Computed properties of Ag2CuTaTe4 (P-42m)

The starting structure is a calculated one, made by putting other elements into a structure from the Materials Project or the Crystallography Open Database and relaxing it with the learned potential PET-OMat.

How was it computed?
Structure relaxed by r2SCAN in our DFT code. Relaxed separately: the hybrid HSE06 (VASP), PBEsol (our DFT code) and the machine-learned potential SevenNet-l3i5.

Computing times, on virtual CPUs of a shared AMD EPYC server
Method | k-points | One run
r2SCAN (our DFT code) | 4×4×5 | 90 s on 1 CPU
PBEsol (our DFT code) | 4×4×5 | 45 s on 1 CPU
r2SCAN+D3(BJ)-ATM (our DFT code) | 4×4×5 | 46 s on 1 CPU
r2SCANh (our DFT code) | 3×3×3 | 92 s on 2 CPUs
HSE06 (VASP) | 3×3×3 | not given
SevenNet-l3i5 | n/a | under 1 s on 1 CPU
One run is the wall time to compute the 8-atom cell from scratch, at fixed geometry with those k-points, plus any analysis of its bands, orbitals and charges, which differs between methods. Semilocal runs correct the energies, forces and stresses of r2SCANh (our DFT code) and HSE06 (VASP) for a coarse k-mesh, and a single run's time leaves them out.

Spin-orbit coupling is left out of the properties listed below, though the crystal holds Te. The HSE06 k-mesh is coarse, which can put its gap about 0.05 eV off.

Where are the atoms?
The crystal is tetragonal (P-42m). Its primitive cell in extended XYZ format, in Å:
8
Lattice="6.398 0 0 0 6.398 0 0 0 6.036" pbc="T T T"
Cu 3.199 3.199 3.018
Ag 0 3.199 0
Ag 3.199 0 0
Te 4.718 1.68 1.597
Te 1.68 1.68 4.439
Te 1.68 4.718 1.597
Te 4.718 4.718 4.439
Ta 3.199 3.199 0

What is known of its stability?
At 0 K, r2SCAN finds no imaginary vibration at the zone centre, though local-orbital rev-vdW-DF2 in the program CP2K finds it unstable, with imaginary vibration at the zone centre (down to 38i cm⁻¹).

What does the calculation predict?
Property | r2SCAN | HSE06 | PBEsol | SevenNet-l3i5
Band gap (eV) | 1.36 | 1.89 | 1.08 | n/a
Formation energy (eV/atom) | −0.297 | −0.366 | −0.187 | −0.268
Volume per atom (Å³) | 30.89 | 31.74 | 29.09 | 32.51
Mean static permittivity | 7.5 | n/a | 8.8 | n/a
Bulk modulus (GPa) | n/a | n/a | 26 | 15
Harmonic-mean electron mass (m_e) | 1.033 | 1.016 | 0.947 | n/a

In r2SCAN the gap is indirect; the conduction edge is mainly Ta d.